Triclinic Ca5Co3Ge4O16 from first principles

The starting structure is that of Ca5Co3Si4O16 (P-1), with Si replaced by Ge.

Method
VASP relaxed the atoms and the lattice in PBE+U, with PBE PAW potentials (O, Ca_pv, Co, Ge_d), a 520 eV cutoff, Gaussian smearing of 0.05 eV, U = 3.32 eV on Co d and 5×4×2 k-points along the computed cell's own vectors. r2SCAN was run once at that geometry, with no U, from the same starting spins. The spins are collinear and spin–orbit coupling is left out, so no moment has an orbital part. An atom's moment is the part within a sphere round it, so the atoms' moments needn't add up to the cell's. In a test, such moments on V to Ni lay typically 0.2 to 0.4 μB from measured ordered moments. In a test, a search of spin orders like the one below ended with antiparallel spins for three in four known antiferromagnets, and with parallel ones for seven in eight ferromagnets.

Computing times, on virtual CPUs of a shared server
Method | k-points | Work | Runs | Total CPU time
PBE+U (VASP) | 5×4×2 | 1 cell of 28 atoms, relaxed | 4 | 11 h
r2SCAN (VASP) | 5×4×2 | 1 cell of 28 atoms, fixed geometry | 1 | 15 h
A total includes any relaxation, mostly from another method's geometry, and further runs for band edges, spin states, other properties or references, whose cells and meshes can differ.

The PBE+U formation energy is against the pure elements, each relaxed by the same method but with no U on Co. It includes the fitted corrections of Wang et al. (2021) that the Materials Project uses: −0.687 eV for each O and −1.638 eV for each Co. In a test on known compounds, such values lay typically 0.05 eV per atom from measured enthalpies, and over 0.18 in one case of ten. It doesn't show whether the crystal is stable against other compounds.

Structure
The crystal is triclinic (P-1). Its 28-atom cell in extended XYZ format, in Å:
28
Lattice="5.116 -0.028 -0.0047 0.0836 6.5382 -0.0286 0.138 0.2561 11.4194" pbc="T T T"
O 1.489 1.895 6.723
O 1.213 1.643 0.888
O 3.848 4.871 4.663
O 4.125 5.123 10.498
O 4.116 0.467 7.529
O 3.798 3.036 1.659
O 1.329 3.481 3.932
O 1.585 6.546 9.683
O 1.221 6.299 3.857
O 1.539 3.73 9.727
O 4.008 3.286 7.454
O 3.752 0.22 1.703
O 4.025 1.857 10.755
O 4.039 1.859 5.095
O 1.313 4.91 0.631
O 1.299 4.907 6.291
Ca 2.627 0.114 5.707
Ca 2.632 1.871 8.89
Ca 0.108 1.678 3.096
Ca 2.706 4.895 2.497
Ca 5.23 5.088 8.29
Co 0.042 3.269 -0.014
Co 2.669 3.383 5.693
Co 0 0 0
Ge 4.842 1.888 6.712
Ge 2.989 1.626 0.903
Ge 0.496 4.878 4.674
Ge 2.349 5.14 10.483

Spin moments in μB, in the same order of atoms:
PBE+U: 0.03 0.06 0.03 0.06 0.00 0.04 0.03 0.04 0.00 0.04 0.03 0.04 0.06 0.03 0.06 0.03 0.00 0.01 0.00 0.01 0.00 2.74 2.72 2.74 0.00 0.00 0.00 0.00
r2SCAN: 0.04 0.07 0.04 0.07 0.00 0.04 0.04 0.04 0.00 0.04 0.04 0.04 0.08 0.04 0.08 0.04 0.00 0.01 0.00 0.01 0.00 2.70 2.69 2.70 0.00 0.00 0.00 0.00

Results
Property | Method and value
Net spin moment of the 28-atom cell | PBE+U gives 9.00 μB, r2SCAN gives 9.00 μB
Formation energy | PBE+U gives −2.515 eV/atom
Volume | PBE+U gives 13.64 Å³ per atom

In PBE+U the state given has parallel spins, and a gap at the computed k-points. Its spins started with sizes of 4 μB on Co. The crystal was first relaxed from a start with parallel spins, and two other patterns of signs were then tried at that geometry. The first state is the one given. The nearest other had antiparallel spins that don't cancel, with a net moment of 3.00 μB for this cell, and lay within 1 meV per atom of Co of it, above or below. So small a difference leaves the true order open. The relaxation kept the symmetry of the atoms and their starting spins. Any distortions of under 0.02 Å were then averaged out.